Relaxed structures: LaGaO3

The crystal structure of LaGaO3 was changed from R-3c to Imma, Pm-3m or R3c. The composition was held, and the atoms and the lattice relaxed within each structure's symmetry.

LaGaO3 (Imma), relaxed in PBE (Quantum ESPRESSO):
{"group": "Imma", "cell": {"a": 5.535, "b": 7.849, "c": 5.589}, "sites": [["Ga", "4b", 0, 0, 0.5], ["La", "4e", 0, 0.25, 0.9916], ["O", "4e", 0, 0.25, 0.4182], ["O", "8g", 0.25, 0.0454, 0.75]]}
